Monoclinic Ba3CaZn4Ge4 from first principles

This crystal was built from BaZnGe (P63/mmc) by replacing 25% of the Ba by Ca in an ordered pattern.

Method
The DFT code relaxed the cell in r2SCAN, with the DFT code's soft PAW datasets, plane waves to 500 eV, Gaussian smearing of 0.1 eV. A copy was also relaxed with the hybrid HSE06, PBEsol and the machine-learned potential PET-OMat-S.

Computing times, on virtual CPUs of a shared AMD EPYC server
Method | k-points | One run
r2SCAN | 7×7×7 | 2.1 min on 2 CPUs
PBEsol | 7×7×7 | 1.8 min on 2 CPUs
HSE06 | 7×7×7 | 62 s on 16 CPUs
HISS | 7×7×7 | 68 s on 16 CPUs
PET-OMat-S | n/a | under 1 s on 1 CPU
One run is the wall time to compute the 12-atom cell from scratch, at fixed geometry with those k-points, plus any analysis of its bands, orbitals and charges, which differs between methods.

HSE06 tends to make a metal's bands too wide and its moments too large, so a GGA is often nearer to measurement. The density of states is a broadened average over interpolated bands, and can be 20% or more from the value at the Fermi level itself.

Structure
The crystal is monoclinic, C2/m (No. 12), with a = 20.346 Å, b = 4.380 Å, c = 7.610 Å, β = 111.9°. Its sites are Zn 4i (0.1187, 0, 0.448), 4i (0.3805, 0, 0.044); Ge 4i (0.6192, 0, 0.281), 4i (0.1217, 0, 0.793); Ca 2a (0, 0, 0); Ba 2d (0, 1/2, 1/2), 4i (0.2515, 0, 0.250).

Properties
Property | Method and value
Formation energy (eV/atom) | r2SCAN gives −0.581, HSE06 gives −0.536, PBEsol gives −0.505, PET-OMat-S gives −0.480
Volume per atom (Å³) | r2SCAN gives 26.21, HSE06 gives 26.56, PBEsol gives 25.33, PET-OMat-S gives 27.00
Bulk modulus (GPa) | PBEsol gives 48, PET-OMat-S gives 41
Density of states within 0.4 eV of E_F (states/eV per atom) | r2SCAN gives 0.25, HSE06 gives 0.16, PBEsol gives 0.35
Shear modulus (GPa) | PBEsol gives 31, PET-OMat-S gives 26
Debye temperature from elasticity (K) | PBEsol gives 268, PET-OMat-S gives 248

It has no band gap in r2SCAN. It has none in HSE06 or HISS either.

Stability
At 0 K, r2SCAN finds no imaginary vibration at the zone centre. Its r2SCAN energy of mixing from BaZnGe and CaZnGe in the P63/mmc structure is +19 meV/atom.